Relaxed structures from a DFT study of interstitial F in Al2O3 (R-3c)

They can include metastable forms and reference structures, such as a clean host or a free molecule. Learned potentials proposed many of the starting structures, and made any amorphous part.

A periodic cell (Al32FO48, charge -1), relaxed in r2SCAN:
81
Lattice="-4.7595 -8.2436 0 -9.5189 0 0 -4.7595 -2.7479 -8.6638" pbc="T T T"
Al -14.278 -8.246 -8.473
Al -9.526 -8.243 -8.41
Al -11.893 -4.119 -8.409
Al -7.137 -4.131 -8.41
O -13.365 -9.623 -7.598
O -8.607 -9.616 -7.573
O -11.192 -8.384 -7.615
O -15.928 -8.346 -7.598
O -13.541 -6.766 -7.599
O -8.79 -6.762 -7.567
O -10.977 -5.497 -7.567
O -6.181 -5.503 -7.618
O -13.542 -4.227 -7.571
O -8.788 -4.235 -7.565
O -11.183 -2.604 -7.616
O -6.408 -2.649 -7.572
Al -11.898 -6.893 -6.761
Al -7.119 -6.86 -6.763
Al -9.539 -2.738 -6.762
Al -4.76 -2.749 -6.729
Al -16.658 -9.612 -6.262
Al -11.905 -9.625 -6.262
Al -14.272 -5.501 -6.262
Al -9.517 -5.497 -6.136
O -10.507 -7.033 -5.52
O -7.689 -5.586 -5.526
O -10.361 -3.871 -5.527
O -15.011 -9.691 -5.424
O -10.257 -9.746 -5.412
O -12.658 -8.157 -5.424
O -7.867 -8.125 -5.417
O -15.164 -6.888 -5.424
O -12.621 -5.615 -5.417
O -5.47 -4.012 -5.412
O -8.07 -2.754 -5.416
O -12.831 -2.733 -5.412
Al -9.516 -8.269 -4.559
Al -14.277 -8.245 -4.574
Al -11.921 -4.115 -4.561
Al -7.12 -4.11 -4.56
F -9.511 -5.489 -4.33
Al -11.917 -6.886 -4.102
Al -7.117 -6.881 -4.104
Al -9.521 -2.725 -4.102
Al -4.76 -2.75 -4.089
O -6.208 -8.262 -3.251
O -13.567 -6.981 -3.251
O -8.78 -1.247 -3.251
O -10.969 -8.242 -3.247
O -6.418 -5.38 -3.248
O -3.872 -4.108 -3.241
O -11.17 -2.87 -3.247
O -6.378 -2.837 -3.238
O -4.026 -1.304 -3.24
O -8.681 -7.125 -3.139
O -11.344 -5.409 -3.142
O -8.528 -3.953 -3.135
Al -9.518 -5.497 -2.525
Al -4.767 -5.494 -2.402
Al -7.133 -1.37 -2.401
Al -2.379 -1.384 -2.402
Al -9.499 -8.257 -1.901
Al -14.278 -8.246 -1.935
Al -11.918 -4.135 -1.901
Al -7.138 -4.1 -1.9
O -12.63 -8.346 -1.091
O -10.249 -6.761 -1.097
O -5.496 -6.769 -1.092
O -8.06 -5.499 -1.097
O -10.247 -4.234 -1.097
O -5.496 -4.229 -1.065
O -3.11 -2.649 -1.065
O -10.43 -1.379 -1.091
O -5.671 -1.372 -1.064
O -7.854 -8.39 -1.047
O -12.855 -5.493 -1.047
O -7.845 -2.609 -1.045
Al -11.9 -6.864 -0.254
Al -7.143 -6.876 -0.254
Al -9.511 -2.752 -0.254
Al -4.759 -2.75 -0.189

A periodic cell (Al32FO48, charge +1), relaxed in r2SCAN:
81
Lattice="-4.7595 -8.2436 0 -9.5189 0 0 -4.7595 -2.7479 -8.6638" pbc="T T T"
Al -9.501 -8.263 -8.426
Al -14.269 -8.238 -8.433
Al -11.85 -4.147 -8.443
Al -7.141 -4.146 -8.439
O -8.552 -9.671 -7.626
O -13.39 -9.64 -7.616
O -11.17 -8.367 -7.601
O -15.918 -8.336 -7.599
O -13.527 -6.769 -7.578
O -8.771 -6.785 -7.583
O -10.949 -5.513 -7.582
O -6.187 -5.49 -7.585
O -13.487 -4.275 -7.583
O -8.773 -4.262 -7.59
O -11.143 -2.643 -7.607
O -6.443 -2.631 -7.581
Al -4.8 -2.852 -6.954
Al -11.868 -6.871 -6.736
Al -7.117 -6.852 -6.744
Al -9.53 -2.799 -6.747
Al -12.069 -9.594 -6.346
Al -16.588 -9.55 -6.334
Al -9.487 -5.519 -6.262
Al -14.243 -5.538 -6.235
F -12.457 -2.88 -5.47
O -4.75 -1.818 -5.466
O -14.992 -9.74 -5.431
O -12.669 -8.102 -5.433
O -7.834 -8.135 -5.413
O -15.183 -6.885 -5.414
O -10.418 -6.847 -5.393
O -12.593 -5.611 -5.402
O -7.841 -5.622 -5.425
O -10.196 -4.047 -5.409
O -5.443 -4.048 -5.417
O -8.068 -2.773 -5.445
O -10.736 -9.369 -5.18
Al -14.28 -8.258 -4.569
Al -7.122 -4.137 -4.603
Al -9.469 -8.169 -4.509
Al -11.762 -4.246 -4.502
Al -11.892 -6.906 -4.074
Al -7.093 -6.87 -4.093
Al -9.482 -2.758 -4.096
Al -4.765 -2.839 -3.929
O -6.375 -5.388 -3.253
O -3.772 -4.156 -3.26
O -8.57 -4.138 -3.259
O -8.766 -1.272 -3.262
O -6.199 -8.263 -3.248
O -13.54 -6.997 -3.244
O -8.737 -6.987 -3.234
O -11.132 -5.423 -3.218
O -11.134 -2.884 -3.244
O -6.412 -2.871 -3.244
O -4.025 -1.288 -3.221
O -10.963 -8.179 -3.137
Al -9.477 -5.509 -2.402
Al -4.736 -5.526 -2.399
Al -7.126 -1.368 -2.406
Al -2.357 -1.39 -2.409
Al -14.259 -8.264 -1.933
Al -9.506 -8.254 -1.885
Al -11.86 -4.138 -1.891
Al -7.122 -4.134 -1.93
O -12.62 -8.384 -1.081
O -7.846 -8.372 -1.081
O -10.213 -6.753 -1.07
O -5.467 -6.781 -1.082
O -12.8 -5.511 -1.091
O -8.04 -5.5 -1.091
O -10.217 -4.24 -1.081
O -5.46 -4.249 -1.1
O -7.845 -2.652 -1.09
O -3.088 -2.658 -1.086
O -10.417 -1.382 -1.07
O -5.658 -1.401 -1.078
Al -11.874 -6.894 -0.288
Al -7.127 -6.87 -0.285
Al -9.489 -2.767 -0.246
Al -4.739 -2.776 -0.239

A periodic cell (Al32FO48, charge +3), relaxed in r2SCAN:
81
Lattice="-4.7595 -8.2436 0 -9.5189 0 0 -4.7595 -2.7479 -8.6638" pbc="T T T"
Al -9.448 -8.219 -8.466
Al -7.122 -4.104 -8.464
Al -14.233 -8.233 -8.446
Al -11.895 -4.125 -8.416
O -11.092 -2.635 -7.666
O -13.332 -9.625 -7.618
O -8.49 -9.578 -7.626
O -15.871 -8.314 -7.618
O -11.109 -8.346 -7.621
O -8.761 -6.752 -7.583
O -13.494 -6.744 -7.613
O -10.945 -5.475 -7.574
O -6.196 -5.486 -7.635
O -8.738 -4.239 -7.586
O -6.41 -2.63 -7.644
O -13.537 -4.188 -7.536
Al -4.741 -2.635 -7.064
Al -7.106 -6.839 -6.754
Al -9.49 -2.771 -6.757
Al -11.844 -6.875 -6.75
Al -11.992 -9.617 -6.326
Al -16.499 -9.509 -6.348
Al -14.203 -5.566 -6.348
Al -9.487 -5.507 -6.185
O -10.238 -9.705 -5.641
O -14.929 -9.704 -5.454
O -12.593 -8.122 -5.452
O -5.716 -4.075 -5.478
F -12.381 -2.715 -5.525
O -7.823 -8.149 -5.44
O -10.402 -6.911 -5.421
O -15.163 -6.836 -5.442
O -12.607 -5.573 -5.43
O -7.842 -5.609 -5.402
O -10.199 -4.014 -5.41
O -8.03 -2.745 -5.411
O -4.961 -2.989 -5.114
Al -9.445 -8.273 -4.552
Al -14.237 -8.223 -4.598
Al -11.836 -4.155 -4.537
Al -7.252 -4.124 -4.46
Al -11.848 -6.896 -4.111
Al -7.102 -6.859 -4.109
Al -9.519 -2.717 -4.108
O -10.933 -8.283 -3.281
O -6.171 -8.218 -3.28
O -13.496 -7.002 -3.276
O -8.751 -6.985 -3.267
O -11.141 -5.402 -3.266
O -3.811 -4.156 -3.256
O -11.153 -2.865 -3.259
O -8.787 -1.254 -3.26
O -3.974 -1.264 -3.27
O -6.4 -5.375 -3.24
O -8.62 -4.106 -3.226
O -6.464 -2.865 -3.179
Al -4.751 -2.751 -2.647
Al -4.73 -5.567 -2.459
Al -2.298 -1.336 -2.461
Al -9.498 -5.511 -2.429
Al -7.177 -1.345 -2.427
Al -14.249 -8.244 -1.96
Al -9.462 -8.195 -1.945
Al -11.835 -4.165 -1.931
Al -7.176 -4.111 -1.884
O -5.421 -4.121 -1.18
O -3.202 -2.666 -1.206
O -5.556 -1.468 -1.212
O -12.586 -8.368 -1.097
O -7.827 -8.363 -1.114
O -10.208 -6.752 -1.121
O -5.439 -6.742 -1.098
O -12.793 -5.5 -1.106
O -8.034 -5.493 -1.087
O -10.219 -4.242 -1.099
O -10.431 -1.377 -1.106
O -7.856 -2.609 -1.046
Al -11.834 -6.867 -0.303
Al -7.111 -6.864 -0.296
Al -9.521 -2.761 -0.291
Al -4.73 -2.734 -0.078

A periodic cell (Al32FO48, atomic moments summing to 0.9 μB), relaxed in r2SCAN:
81
Lattice="-4.7595 -8.2436 0 -9.5189 0 0 -4.7595 -2.7479 -8.6638" pbc="T T T"
Al -14.276 -8.223 -8.418
Al -9.532 -8.223 -8.431
Al -11.917 -4.088 -8.378
Al -7.154 -4.111 -8.432
O -11.11 -2.541 -7.674
O -13.364 -9.599 -7.573
O -8.603 -9.594 -7.618
O -15.935 -8.296 -7.597
O -11.178 -8.337 -7.583
O -13.554 -6.739 -7.572
O -8.799 -6.74 -7.581
O -10.988 -5.481 -7.553
O -6.234 -5.477 -7.581
O -13.639 -4.204 -7.641
O -8.795 -4.224 -7.582
O -6.441 -2.616 -7.589
Al -4.819 -2.695 -6.764
Al -11.907 -6.873 -6.712
Al -7.141 -6.827 -6.738
Al -9.514 -2.748 -6.733
Al -11.933 -9.603 -6.261
Al -16.636 -9.514 -6.322
Al -14.273 -5.49 -6.245
Al -9.494 -5.511 -6.243
F -12.117 -3.713 -6.058
O -15.034 -9.753 -5.423
O -10.332 -9.669 -5.388
O -12.655 -8.173 -5.399
O -7.88 -8.075 -5.429
O -15.201 -6.87 -5.414
O -10.447 -6.873 -5.404
O -7.836 -5.592 -5.416
O -5.458 -3.975 -5.407
O -8.046 -2.732 -5.41
O -12.669 -5.754 -5.328
O -10.073 -4.086 -5.299
O -3.55 -2.284 -5.347
Al -14.302 -8.256 -4.569
Al -9.525 -8.224 -4.561
Al -7.138 -4.11 -4.569
Al -11.775 -4.306 -4.484
Al -11.929 -6.944 -4.068
Al -7.139 -6.854 -4.097
Al -9.497 -2.765 -4.08
Al -4.809 -2.734 -4.03
O -6.239 -8.251 -3.263
O -6.401 -5.373 -3.253
O -3.819 -4.118 -3.284
O -11.186 -2.885 -3.277
O -10.988 -8.249 -3.215
O -13.571 -7.004 -3.22
O -8.785 -6.971 -3.248
O -11.167 -5.445 -3.198
O -8.575 -4.119 -3.207
O -6.426 -2.853 -3.223
O -8.808 -1.273 -3.24
O -4.061 -1.241 -3.211
Al -9.501 -5.499 -2.389
Al -4.759 -5.495 -2.415
Al -7.16 -1.371 -2.372
Al -2.394 -1.375 -2.416
Al -14.298 -8.239 -1.922
Al -9.531 -8.235 -1.906
Al -11.903 -4.109 -1.898
Al -7.145 -4.109 -1.907
O -12.644 -8.346 -1.083
O -7.878 -8.343 -1.076
O -10.239 -6.73 -1.092
O -5.505 -6.748 -1.085
O -12.831 -5.479 -1.094
O -8.059 -5.483 -1.071
O -10.251 -4.214 -1.081
O -5.487 -4.22 -1.085
O -7.874 -2.626 -1.064
O -3.128 -2.631 -1.088
O -10.471 -1.373 -1.107
O -5.697 -1.366 -1.067
Al -11.896 -6.853 -0.278
Al -7.15 -6.856 -0.24
Al -9.533 -2.726 -0.24
Al -4.78 -2.729 -0.227

A periodic cell (Al32FO48, charge +2, atomic moments summing to 0.9 μB), relaxed in r2SCAN:
81
Lattice="-4.7595 -8.2436 0 -9.5189 0 0 -4.7595 -2.7479 -8.6638" pbc="T T T"
Al -7.159 -4.153 -8.454
Al -14.269 -8.231 -8.424
Al -9.514 -8.196 -8.44
Al -11.841 -4.14 -8.431
O -13.39 -9.633 -7.613
O -8.545 -9.57 -7.609
O -15.907 -8.334 -7.582
O -11.189 -8.344 -7.636
O -13.53 -6.752 -7.577
O -8.767 -6.756 -7.578
O -10.949 -5.499 -7.576
O -6.189 -5.465 -7.559
O -13.501 -4.247 -7.551
O -8.775 -4.246 -7.591
O -11.156 -2.628 -7.593
O -6.474 -2.625 -7.626
Al -4.77 -2.727 -7.321
Al -11.871 -6.859 -6.742
Al -7.118 -6.852 -6.736
Al -9.52 -2.791 -6.744
Al -12.062 -9.571 -6.356
Al -16.559 -9.56 -6.303
Al -9.487 -5.514 -6.26
Al -14.233 -5.542 -6.246
O -4.956 -2.251 -5.56
O -14.959 -9.736 -5.421
O -10.508 -9.373 -5.418
O -7.86 -8.177 -5.409
O -12.646 -8.106 -5.433
O -15.19 -6.887 -5.408
O -10.421 -6.855 -5.398
O -12.585 -5.604 -5.402
O -7.852 -5.64 -5.401
O -10.171 -4.036 -5.403
F -12.415 -2.846 -5.42
O -8.021 -2.75 -5.433
O -5.474 -4.231 -5.168
Al -14.263 -8.249 -4.57
Al -9.463 -8.141 -4.489
Al -11.743 -4.237 -4.501
Al -7.204 -4.147 -4.54
Al -11.889 -6.898 -4.082
Al -7.091 -6.882 -4.083
Al -9.485 -2.737 -4.085
Al -4.765 -2.893 -3.836
O -4.03 -1.314 -3.293
O -6.195 -8.267 -3.249
O -10.956 -8.223 -3.197
O -13.534 -6.995 -3.246
O -8.74 -6.993 -3.228
O -11.121 -5.426 -3.225
O -6.39 -5.407 -3.207
O -3.744 -4.174 -3.223
O -8.583 -4.124 -3.238
O -11.121 -2.881 -3.228
O -6.425 -2.857 -3.227
O -8.762 -1.261 -3.248
Al -9.483 -5.507 -2.395
Al -4.724 -5.539 -2.384
Al -7.133 -1.364 -2.392
Al -2.364 -1.391 -2.424
Al -14.262 -8.263 -1.954
Al -9.52 -8.245 -1.89
Al -11.858 -4.135 -1.888
Al -7.13 -4.121 -1.9
O -12.632 -8.362 -1.052
O -7.86 -8.377 -1.114
O -10.221 -6.753 -1.078
O -5.461 -6.789 -1.062
O -12.8 -5.5 -1.081
O -8.056 -5.491 -1.092
O -10.225 -4.24 -1.068
O -5.457 -4.229 -1.1
O -7.85 -2.635 -1.067
O -3.093 -2.645 -1.09
O -5.663 -1.385 -1.081
O -10.408 -1.366 -1.047
Al -11.859 -6.86 -0.278
Al -7.152 -6.865 -0.309
Al -9.498 -2.773 -0.244
Al -4.741 -2.753 -0.232

A periodic cell (Al32FO48, atomic moments summing to 0.9 μB), relaxed in r2SCAN:
81
Lattice="-4.7595 -8.2436 0 -9.5189 0 0 -4.7595 -2.7479 -8.6638" pbc="T T T"
Al -14.226 -8.233 -8.423
Al -9.496 -8.249 -8.418
Al -11.866 -4.103 -8.447
Al -7.109 -4.132 -8.426
O -13.486 -6.628 -7.773
O -13.312 -9.706 -7.655
O -8.555 -9.609 -7.585
O -15.876 -8.344 -7.572
O -8.77 -6.769 -7.581
O -10.934 -5.469 -7.602
O -6.199 -5.499 -7.586
O -8.754 -4.25 -7.587
O -13.51 -4.208 -7.595
O -11.136 -2.63 -7.586
O -6.351 -2.65 -7.589
O -11.176 -8.355 -7.54
Al -11.88 -6.8 -6.839
Al -7.12 -6.869 -6.727
Al -9.486 -2.767 -6.75
Al -4.693 -2.756 -6.746
Al -11.807 -9.707 -6.261
Al -16.619 -9.627 -6.254
Al -14.279 -5.496 -6.291
Al -9.491 -5.503 -6.26
F -13.489 -7.978 -6.165
O -14.994 -9.769 -5.385
O -10.148 -9.765 -5.432
O -7.84 -8.144 -5.42
O -10.424 -6.879 -5.432
O -15.252 -6.803 -5.368
O -12.609 -5.699 -5.439
O -7.871 -5.604 -5.41
O -10.232 -4.034 -5.423
O -5.456 -4.021 -5.423
O -12.769 -2.782 -5.427
O -8.04 -2.787 -5.433
O -12.227 -8.503 -4.905
Al -9.473 -8.254 -4.579
Al -11.873 -4.151 -4.586
Al -7.11 -4.135 -4.577
Al -14.303 -8.257 -4.538
Al -7.124 -6.854 -4.087
Al -9.505 -2.766 -4.086
Al -4.717 -2.761 -4.102
Al -11.825 -6.87 -4.043
O -13.522 -6.995 -3.264
O -8.76 -6.981 -3.25
O -11.137 -5.385 -3.258
O -8.568 -4.128 -3.252
O -3.812 -4.148 -3.267
O -11.156 -2.877 -3.25
O -6.377 -2.851 -3.271
O -3.991 -1.276 -3.257
O -10.898 -8.236 -3.186
O -6.204 -8.236 -3.24
O -6.388 -5.374 -3.236
O -8.823 -1.301 -3.18
Al -9.485 -5.497 -2.402
Al -4.736 -5.505 -2.409
Al -7.116 -1.38 -2.411
Al -2.353 -1.386 -2.414
Al -14.254 -8.252 -1.91
Al -9.472 -8.248 -1.909
Al -11.875 -4.126 -1.933
Al -7.109 -4.117 -1.933
O -7.827 -8.375 -1.097
O -12.595 -8.339 -1.086
O -10.212 -6.751 -1.085
O -5.464 -6.76 -1.072
O -12.794 -5.5 -1.092
O -8.022 -5.502 -1.092
O -10.227 -4.233 -1.115
O -5.464 -4.238 -1.076
O -7.821 -2.611 -1.123
O -3.084 -2.65 -1.091
O -10.427 -1.372 -1.079
O -5.639 -1.373 -1.079
Al -7.124 -6.89 -0.25
Al -9.487 -2.73 -0.301
Al -11.857 -6.856 -0.239
Al -4.724 -2.748 -0.247

A periodic cell (Al76FO114, charge -1), relaxed in r2SCAN:
191
Lattice="7.1392 9.6176 4.3319 11.8987 -1.3739 -4.3319 -4.7595 10.9915 -4.3319" pbc="T T T"
O 7.865 8.137 -7.585
O 5.484 9.676 -7.574
O 8.084 10.978 -7.583
Al 7.139 9.617 -6.738
Al 7.139 6.87 -6.258
Al 9.521 10.991 -6.259
Al 4.777 10.982 -6.238
O 8.681 4.38 -5.521
O 6.194 5.509 -5.413
O 10.975 5.499 -5.412
O 4.02 6.766 -5.415
O 8.794 6.811 -5.422
O 6.413 8.35 -5.41
O 1.648 8.356 -5.412
O 11.176 8.359 -5.417
O 3.837 9.615 -5.412
O 8.603 9.624 -5.412
O 1.651 10.88 -5.415
O 6.421 10.854 -5.383
O 11.17 10.879 -5.415
O 4.028 12.472 -5.422
O 8.789 12.478 -5.415
O 6.222 13.739 -5.423
O 10.977 13.735 -5.412
O 8.792 15.003 -5.412
Al 7.113 4.136 -4.561
Al 11.924 4.137 -4.561
Al -0.003 8.243 -4.573
Al 4.762 8.245 -4.572
Al 9.524 8.264 -4.571
Al 2.383 12.369 -4.578
Al 7.135 12.366 -4.578
Al 11.9 12.363 -4.572
Al 9.516 16.489 -4.573
F 9.522 2.752 -4.331
Al 11.924 1.359 -4.103
Al 4.744 5.51 -4.093
Al 9.518 5.526 -4.102
Al -2.383 9.616 -4.091
Al 2.382 9.618 -4.091
Al 7.14 9.621 -4.086
Al 11.901 9.616 -4.091
Al 4.759 13.74 -4.136
Al 9.517 13.741 -4.091
Al 11.893 17.841 -4.093
O 8.062 -0.005 -3.251
O 12.629 2.862 -3.252
O 3.106 5.392 -3.252
O 7.864 5.385 -3.252
O 10.248 7.008 -3.251
O -1.458 8.246 -3.251
O 12.818 8.238 -3.253
O 0.732 9.505 -3.252
O 12.625 11.102 -3.251
O 5.681 12.37 -3.253
O 10.44 12.369 -3.251
O 3.112 13.626 -3.253
O 5.485 15.223 -3.253
O 14.996 15.252 -3.281
O 12.814 16.481 -3.252
O 5.638 4.152 -3.242
O 12.676 5.407 -3.242
O 0.728 6.981 -3.249
O 5.487 6.988 -3.247
O 3.302 8.244 -3.249
O 8.058 8.251 -3.242
O 5.488 9.507 -3.244
O 10.249 9.519 -3.249
O -1.641 11.095 -3.249
O 3.11 11.103 -3.248
O 7.87 11.107 -3.243
O 0.925 12.362 -3.243
O -1.644 13.627 -3.242
O 7.867 13.629 -3.249
O 12.628 13.627 -3.249
O 10.247 15.225 -3.249
O 8.061 16.487 -3.244
O 10.242 17.745 -3.248
O 10.354 1.115 -3.144
O 7.687 2.839 -3.144
O 10.515 4.291 -3.141
Al 9.519 2.748 -2.534
Al 4.759 2.748 -2.406
Al 14.276 2.748 -2.406
Al -2.398 6.879 -2.425
Al 2.381 6.871 -2.405
Al 7.139 6.868 -2.406
Al 11.899 6.87 -2.406
Al 0.007 10.99 -2.406
Al 4.761 10.997 -2.405
Al 9.517 10.998 -2.405
Al 14.279 10.972 -2.425
Al 2.384 15.109 -2.405
Al 7.133 15.112 -2.405
Al 11.896 15.114 -2.405
Al 9.52 19.236 -2.406
Al 4.758 -0.002 -1.927
Al 2.38 4.121 -1.926
Al 7.122 4.111 -1.907
Al 11.897 4.142 -1.906
Al -0.001 8.242 -1.926
Al 4.764 8.249 -1.926
Al 9.518 8.245 -1.927
Al 14.278 8.243 -1.926
Al 2.385 12.367 -1.926
Al 7.135 12.37 -1.927
Al 11.9 12.365 -1.925
Al 0.002 16.48 -1.926
Al 4.757 16.482 -1.926
Al 9.512 16.489 -1.927
Al 16.658 12.366 -1.797
O -0.547 4.03 -1.189
O 15.663 10.826 -1.186
O 4.033 1.477 -1.08
O 1.502 2.717 -1.09
O 6.189 2.752 -1.051
O 4.024 4.01 -1.078
O 8.787 4.014 -1.09
O 1.674 5.62 -1.081
O 6.408 5.609 -1.08
O 11.188 5.63 -1.05
O 15.928 5.594 -1.083
O 3.85 6.875 -1.083
O 8.596 6.869 -1.083
O 13.359 6.875 -1.078
O 1.655 8.138 -1.09
O 6.413 8.134 -1.08
O 11.161 8.134 -1.08
O 15.929 8.106 -1.081
O 4.035 9.73 -1.089
O 8.79 9.729 -1.083
O 13.502 9.706 -1.09
O 1.458 10.991 -1.088
O 6.218 10.993 -1.083
O 10.97 10.994 -1.084
O 4.033 12.256 -1.078
O 8.79 12.254 -1.088
O 13.546 12.251 -1.08
O 1.652 13.849 -1.083
O 6.407 13.852 -1.078
O 11.162 13.852 -1.09
O 3.838 15.109 -1.078
O 8.594 15.117 -1.089
O 1.649 16.371 -1.088
O 6.409 16.376 -1.083
O 4.03 17.972 -1.087
O 6.216 19.235 -1.083
Al 2.394 1.359 -0.239
Al 4.76 5.493 -0.24
Al 9.52 5.492 -0.246
Al 2.383 9.618 -0.246
Al 7.14 9.62 -0.241
Al 11.879 9.612 -0.239
Al 16.659 9.588 -0.229
Al 4.759 13.739 -0.195
Al 9.517 13.742 -0.246
Al 2.378 17.858 -0.246
Al 4.761 2.745 0.246
Al 2.4 6.875 0.239
Al 7.138 6.867 0.241
Al 11.895 6.87 0.246
Al 4.758 10.996 0.247
Al 9.519 10.994 0.24
Al 14.253 10.975 0.23
Al 2.384 15.112 0.247
Al 7.136 15.11 0.246
O 5.489 4.233 1.088
O 3.308 5.493 1.085
O 8.06 5.495 1.084
O 5.488 6.757 1.083
O 10.243 6.757 1.089
O 12.623 8.349 1.091
O 3.117 8.353 1.08
O 7.865 8.353 1.08
O 5.682 9.618 1.083
O 10.428 9.612 1.083
O 3.091 10.857 1.052
O 7.87 10.878 1.08
O 12.604 10.867 1.081
O 5.491 12.472 1.091
O 10.254 12.476 1.078
O 3.296 13.739 1.091
O 8.09 13.735 1.051
O 5.491 15.006 1.091
Al 4.76 8.241 1.927
Al 9.514 8.239 1.926
Al 7.156 12.376 1.906
Al 7.139 9.619 2.406
O 6.219 8.236 3.241
O 8.79 9.499 3.248
O 6.414 11.102 3.252

A periodic cell (Al76FO114, charge +1), relaxed in r2SCAN:
191
Lattice="7.1392 9.6176 4.3319 11.8987 -1.3739 -4.3319 -4.7595 10.9915 -4.3319" pbc="T T T"
O 7.906 8.108 -7.587
O 5.433 9.744 -7.582
O 8.085 10.949 -7.628
Al 7.075 9.53 -6.955
Al 4.562 11.032 -6.344
Al 9.58 11.065 -6.334
Al 7.15 6.837 -6.236
F 8.95 9.482 -5.484
O 7.135 10.545 -5.454
O 8.788 4.232 -5.411
O 6.217 5.483 -5.411
O 10.983 5.49 -5.413
O 4.032 6.753 -5.424
O 8.812 6.754 -5.404
O 1.642 8.346 -5.423
O 6.433 8.321 -5.412
O 11.22 8.328 -5.406
O 3.803 9.606 -5.442
O 1.64 10.881 -5.416
O 11.173 10.885 -5.425
O 3.962 12.525 -5.431
O 8.803 12.484 -5.412
O 10.981 13.742 -5.416
O 6.212 13.784 -5.391
O 8.79 15.003 -5.415
O 5.914 11.257 -5.196
Al 7.136 4.116 -4.568
Al 11.906 4.117 -4.575
Al 0.005 8.238 -4.576
Al 4.75 8.237 -4.598
Al 2.35 12.376 -4.561
Al 11.903 12.368 -4.573
Al 9.511 16.486 -4.575
Al 9.645 8.125 -4.503
Al 7.159 12.46 -4.502
Al 11.892 1.375 -4.101
Al 4.76 5.496 -4.09
Al 9.521 5.455 -4.089
Al -2.345 9.612 -4.113
Al 2.38 9.621 -4.096
Al 11.918 9.624 -4.092
Al 9.543 13.748 -4.089
Al 4.741 13.76 -4.069
Al 11.873 17.844 -4.11
Al 7.11 9.534 -3.918
O 8.001 -0.01 -3.282
O 10.221 1.261 -3.265
O 7.862 2.86 -3.253
O 3.111 5.387 -3.251
O 5.497 6.988 -3.255
O 3.306 8.244 -3.261
O 8.105 8.219 -3.258
O 0.737 9.502 -3.255
O -1.627 11.113 -3.271
O 3.111 11.113 -3.256
O 12.627 11.107 -3.253
O 10.439 12.361 -3.251
O 12.626 13.63 -3.25
O -1.655 13.653 -3.265
O 10.255 15.229 -3.252
O 10.235 17.744 -3.257
O 12.622 2.85 -3.245
O 5.68 4.125 -3.248
O 10.447 4.111 -3.247
O 7.871 5.38 -3.249
O 12.634 5.375 -3.247
O 10.266 6.941 -3.226
O 0.736 6.978 -3.248
O -1.448 8.244 -3.248
O 12.824 8.241 -3.248
O 5.464 9.513 -3.24
O 10.258 9.489 -3.25
O 7.85 11.089 -3.212
O 0.914 12.372 -3.25
O 3.094 13.637 -3.24
O 7.892 13.639 -3.231
O 5.487 15.24 -3.239
O 15.01 15.225 -3.241
O 8.06 16.485 -3.248
O 12.83 16.5 -3.247
O 5.667 12.454 -3.141
Al 4.755 2.755 -2.411
Al 9.515 2.761 -2.398
Al 14.275 2.776 -2.407
Al 7.139 6.847 -2.395
Al -2.368 6.867 -2.407
Al 2.388 6.869 -2.411
Al 11.92 6.86 -2.396
Al 0.013 10.98 -2.411
Al 4.747 11.023 -2.391
Al 9.523 10.991 -2.396
Al 14.275 10.994 -2.415
Al 2.377 15.121 -2.403
Al 7.138 15.122 -2.394
Al 11.904 15.115 -2.409
Al 9.473 19.206 -2.412
Al 4.754 0.004 -1.931
Al 2.378 4.125 -1.928
Al 7.134 4.118 -1.923
Al 11.895 4.133 -1.922
Al 0.023 8.226 -1.934
Al 4.75 8.242 -1.925
Al 9.534 8.242 -1.888
Al 14.275 8.248 -1.931
Al 2.375 12.375 -1.92
Al 7.127 12.375 -1.878
Al 11.895 12.368 -1.926
Al 16.658 12.37 -1.927
Al 0.001 16.49 -1.929
Al 4.758 16.487 -1.923
Al 9.516 16.477 -1.926
O 4.03 1.491 -1.094
O 1.454 2.746 -1.092
O 6.201 2.756 -1.082
O -0.73 4.007 -1.083
O 4.025 4.016 -1.085
O 8.783 4.024 -1.08
O 1.655 5.607 -1.082
O 6.409 5.608 -1.083
O 11.172 5.614 -1.077
O 15.927 5.608 -1.085
O 3.841 6.869 -1.086
O 8.597 6.873 -1.08
O 13.358 6.872 -1.084
O 1.664 8.129 -1.086
O 6.416 8.139 -1.099
O 11.176 8.13 -1.079
O 15.926 8.133 -1.091
O 4.031 9.732 -1.084
O 8.785 9.725 -1.083
O 13.539 9.734 -1.093
O 1.463 10.995 -1.085
O 6.212 10.988 -1.068
O 10.973 10.991 -1.087
O 15.724 10.998 -1.095
O 4.016 12.257 -1.065
O 8.788 12.255 -1.073
O 13.543 12.256 -1.086
O 1.65 13.858 -1.08
O 6.418 13.867 -1.055
O 11.17 13.853 -1.085
O 3.835 15.115 -1.078
O 8.601 15.114 -1.08
O 1.648 16.377 -1.083
O 6.408 16.38 -1.08
O 4.033 17.972 -1.085
O 6.221 19.232 -1.089
Al 2.382 1.367 -0.286
Al 16.645 9.632 -0.288
Al 4.758 5.497 -0.243
Al 9.518 5.498 -0.236
Al 2.383 9.616 -0.244
Al 7.136 9.616 -0.232
Al 11.895 9.62 -0.244
Al 4.756 13.744 -0.236
Al 9.523 13.742 -0.239
Al 2.383 17.847 -0.248
Al 4.758 2.761 0.233
Al 2.381 6.873 0.236
Al 7.137 6.867 0.243
Al 11.893 6.864 0.243
Al 4.754 10.993 0.248
Al 9.519 10.996 0.244
Al 14.253 11.005 0.224
Al 2.38 15.113 0.245
Al 7.141 15.115 0.247
O 5.486 4.24 1.084
O 3.302 5.505 1.081
O 8.057 5.502 1.087
O 5.489 6.763 1.083
O 10.243 6.761 1.079
O 3.109 8.356 1.08
O 7.865 8.351 1.08
O 12.609 8.352 1.078
O 5.677 9.615 1.085
O 10.436 9.62 1.08
O 3.107 10.879 1.086
O 7.867 10.881 1.083
O 12.616 10.884 1.078
O 5.487 12.477 1.089
O 10.246 12.479 1.084
O 3.3 13.743 1.085
O 8.064 13.742 1.085
O 5.489 15.003 1.088
Al 4.754 8.243 1.918
Al 9.518 8.242 1.915
Al 7.14 12.37 1.92
Al 7.138 9.613 2.392
O 8.79 9.496 3.235
O 6.41 11.094 3.25
O 6.222 8.251 3.265
